Crystal record: Cu6S2Se (I4/mmm)

This crystal was built from Li6S2Se (I4/mmm) by replacing Li by Cu.

Structure relaxed by r2SCAN in our DFT code. Relaxed separately: the hybrid HSE06 (our DFT code), PBEsol (GPAW) and PBEsol+U (our DFT code; an effective U of 5 eV on Cu d (orthogonalised atomic orbitals)).

Computing times, on virtual CPUs of a shared AMD EPYC server
Method | k-points | One run
r2SCAN (our DFT code) | 6×6×6 | 36 s on 1 CPU
r2SCAN (GPAW) | 6×6×6 | not given
PBEsol (GPAW) | 6×6×6 | not given
PBEsol+U (our DFT code) | 6×6×6 | 21 s on 1 CPU
r2SCAN+D3(BJ) (GPAW) | 6×6×6 | not given
OFR2 (VASP) | 6×6×6 | not given
HSE06 (our DFT code) | 4×4×4 | 46 s on 2 CPUs
HISS (our DFT code) | 4×4×4 | 48 s on 2 CPUs
RPA@r2SCAN (VASP) | n/a | not given
One run is the wall time to compute the 9-atom cell from scratch, at fixed geometry with those k-points, plus any analysis of its bands, orbitals and charges, which differs between methods. Semilocal runs correct the energies, forces and stresses of HSE06 (our DFT code) and HISS (our DFT code) for a coarse k-mesh, and a single run's time leaves them out. The RPA's time for a cell covers about twenty starts of its program, on the primitive cell and several k-meshes, which count as one run.

A machine-learned potential finds that this structure, once disturbed, distorts and gains at least 57 meV per atom. The formation energy's elemental references include the S8 molecule. The HSE06 k-mesh is coarse, which can put its gap about 0.1 eV off.

The crystal is tetragonal, I4/mmm (No. 139), with a = 3.934 Å, c = 17.143 Å. Its sites are Cu 4d (0, 1/2, 1/4), 8g (0, 1/2, 0.0925); S 4e (0, 0, 0.3302); Se 2a (0, 0, 0).

Property | r2SCAN | HSE06 | PBEsol | PBEsol+U
Band gap (eV) | 0.00 | 0.16 | 0.00 | 0.00
Formation energy (eV/atom) | −0.102 | −0.231 | −0.054 | n/a
Volume per atom (Å³) | 14.74 | 15.17 | 14.46 | 14.64
Bulk modulus (GPa) | n/a | n/a | n/a | 102
Shear modulus (GPa) | n/a | n/a | n/a | 26
Debye temperature from elasticity (K) | n/a | n/a | n/a | 271
Highest TO phonon at Γ (cm⁻¹) | 274 | n/a | 281 | 285

It has no band gap in r2SCAN. The hybrid HISS in our DFT code disagrees on the band gap, giving 0.72 eV.

At 0 K, r2SCAN finds a vibration that is very soft or unstable, though PBEsol finds no imaginary vibration at the zone centre. The RPA's numerical error is about 5 meV per atom in a crystal with a clear gap and 15 in one without, or at times three times that, so it doesn't resolve smaller differences. In RPA@r2SCAN (VASP), at the r2SCAN geometry, this crystal's formation energy from the elements is −0.199 eV/atom.